Relaxed structures: Ca3Au9Sn2

Films of Ca3Au9Sn2 were cut with (001) or (010) faces. Each has the bulk's composition, and bare surfaces. Indices refer to the conventional cell of the ordered crystal (Immm). The in-plane lattice was held at the bulk's, and all atoms relaxed.

The (001) surface of Ca3Au9Sn2 (C2/m), 13.4 Å film, relaxed in r2SCAN:
28
Lattice="10.491 0 0 0 4.3069 0 0 0 25.3079" pbc="T T F"
Ca 0 4.3 6.714
Au 2.075 2.147 7.289
Au 8.416 2.147 7.289
Au 3.921 4.301 7.348
Au 6.57 4.301 7.348
Ca 5.245 2.147 9.189
Sn 1.98 4.3 9.329
Sn 8.511 4.3 9.329
Au 0 2.147 9.401
Au 2.153 2.147 11.268
Au 8.338 2.147 11.268
Au 3.916 4.301 11.316
Au 6.575 4.301 11.316
Ca 0 4.301 12.158
Ca 5.245 2.147 13.15
Au 1.33 2.147 13.992
Au 9.161 2.147 13.992
Au 3.092 4.301 14.04
Au 7.399 4.301 14.04
Au 5.245 4.301 15.907
Sn 3.266 2.148 15.978
Sn 7.225 2.148 15.978
Ca 0 4.301 16.119
Au 1.324 2.148 17.96
Au 9.167 2.148 17.96
Au 3.171 4.301 18.019
Au 7.32 4.301 18.019
Ca 5.245 2.148 18.594

The (001) surface of Ca3Au9Sn2 (C2/m), 13.4 Å film, relaxed in PBEsol:
28
Lattice="10.3712 0 0 0 4.2872 0 0 0 25.3079" pbc="T T F"
Ca 0 4.281 6.783
Au 2.074 2.137 7.396
Au 8.297 2.137 7.396
Au 3.868 4.281 7.358
Au 6.503 4.281 7.358
Ca 5.186 2.137 9.198
Au 0 2.137 9.433
Sn 1.949 4.281 9.363
Sn 8.423 4.281 9.363
Au 2.127 2.137 11.307
Au 8.244 2.137 11.307
Au 3.868 4.281 11.314
Au 6.503 4.281 11.314
Ca 0 4.281 12.184
Ca 5.186 2.138 13.123
Au 1.318 2.138 13.994
Au 9.054 2.138 13.994
Au 3.059 4.281 14.001
Au 7.313 4.281 14.001
Sn 3.237 2.138 15.945
Sn 7.134 2.138 15.945
Au 5.186 4.281 15.875
Ca 0 4.281 16.11
Au 1.317 2.138 17.95
Au 9.054 2.138 17.95
Au 3.112 4.282 17.912
Au 7.26 4.282 17.912
Ca 5.186 2.138 18.524

The (010) surface of Ca3Au9Sn2 (C2/m), 10.4 Å film, relaxed in r2SCAN:
28
Lattice="13.4933 0.003 0 -0.0017 4.3069 0 0 0 22.3875" pbc="T T F"
Au 1.761 0.001 6.587
Au 11.732 0.002 6.587
Sn -0.001 2.153 6.573
Au 4.419 0.001 7.056
Au 9.075 0.002 7.056
Ca 6.746 2.155 8.135
Ca 2.784 2.154 8.61
Ca 10.708 2.156 8.61
Au 0 0 8.958
Au 5.049 0.001 9.67
Au 8.444 0.002 9.67
Sn -0.001 2.153 10.648
Au 2.381 0.001 10.886
Au 11.112 0.002 10.886
Au 4.364 2.154 11.501
Au 9.127 2.156 11.501
Sn 6.747 0.001 11.739
Au 1.696 2.154 12.718
Au 11.795 2.156 12.718
Au 6.746 2.155 13.429
Ca 3.962 0.001 13.778
Ca 9.531 0.002 13.778
Ca 0 0 14.252
Au 2.327 2.154 15.332
Au 11.165 2.156 15.332
Sn 6.747 0.001 15.814
Au 4.985 2.154 15.801
Au 8.507 2.156 15.801

The (010) surface of Ca3Au9Sn2 (C2/m), 10.4 Å film, relaxed in PBEsol:
28
Lattice="13.3611 -0.0001 0 -0.0026 4.2872 0 0 0 22.3875" pbc="T T F"
Au 1.746 0.001 6.648
Sn -0.001 2.144 6.637
Au 11.612 4.286 6.648
Au 4.384 0.001 7.094
Au 8.975 4.286 7.094
Ca 6.679 2.144 8.217
Ca 2.771 2.144 8.648
Ca 10.588 2.143 8.648
Au 0 0 8.967
Au 4.961 0 9.697
Au 8.401 0 9.697
Sn -0.001 2.144 10.653
Au 2.334 0 10.904
Au 11.027 0 10.904
Au 4.345 2.143 11.484
Au 9.013 2.144 11.484
Sn 6.681 0 11.735
Au 1.719 2.143 12.691
Au 11.64 2.144 12.691
Au 6.679 2.144 13.42
Ca 3.908 0 13.74
Ca 9.453 0 13.74
Ca 0 0 14.17
Au 2.296 2.143 15.294
Au 11.063 2.144 15.294
Au 4.933 2.143 15.739
Au 8.425 2.144 15.739
Sn 6.681 0 15.751
